Crystal record: MgGeN2 (I-42d)

MgGeN2 was built from MgSiN2 (Pna21) by replacing Si by Ge, then relaxing it anew from a structure of space group I-42d.

We optimised the atoms and lattice with plane-wave PBEsol in VASP, keeping the symmetry. We then ran the hybrid HSE06@PBE (GPAW) on the result. For comparison we relaxed it with LAK (VASP).

Computing times, on virtual CPUs of a shared Intel Xeon server
Method | k-points | One run
PBEsol (VASP) | 8×8×8 | not given
LAK (VASP) | 8×8×8 | not given
HSE06@PBE (GPAW) | 4×4×4 | 3.5 min on 2 CPUs
One run is the wall time to compute the 8-atom cell from scratch, at fixed geometry with those k-points, plus any analysis of its bands, orbitals and charges, which differs between methods.

data_MgGeN2
_symmetry_space_group_name_H-M 'I-42d'
_symmetry_Int_Tables_number 122
_cell_length_a 4.695
_cell_length_b 4.695
_cell_length_c 8.533
_cell_angle_alpha 90
_cell_angle_beta 90
_cell_angle_gamma 90
loop_
_atom_site_label
_atom_site_fract_x
_atom_site_fract_y
_atom_site_fract_z
N1 0.25 0.2114 0.375
Mg1 0 0 0
Ge1 0 0 0.5

Mg has 4 N at 2.09 Å; Ge has 4 N at 1.87 Å.

At 0 K, PBEsol finds no imaginary vibration at the zone centre. In PBEsol another structure, of space group Pna21, lies 24 meV/atom lower.

Band gap (eV): PBEsol gives 2.60, HSE06@PBE gives 3.91, LAK gives 3.37
Formation energy (eV/atom): PBEsol gives −0.697, LAK gives −0.707
Volume per atom (Å³): PBEsol gives 11.76, LAK gives 12.02
Mean static permittivity: PBEsol gives 9.3
Bulk modulus (GPa): PBEsol gives 157
Harmonic-mean electron mass (m_e): PBEsol gives 0.231
Harmonic-mean hole mass (m_e): PBEsol gives 0.53
Mean electronic permittivity: PBEsol gives 5.10

In PBEsol the gap is direct; the valence edge is mainly N p; the conduction edge is mainly N s and Ge s.

A sample of this composition has been made, with a cell that fits Pna21 (quoted by Råsander et al., 2017).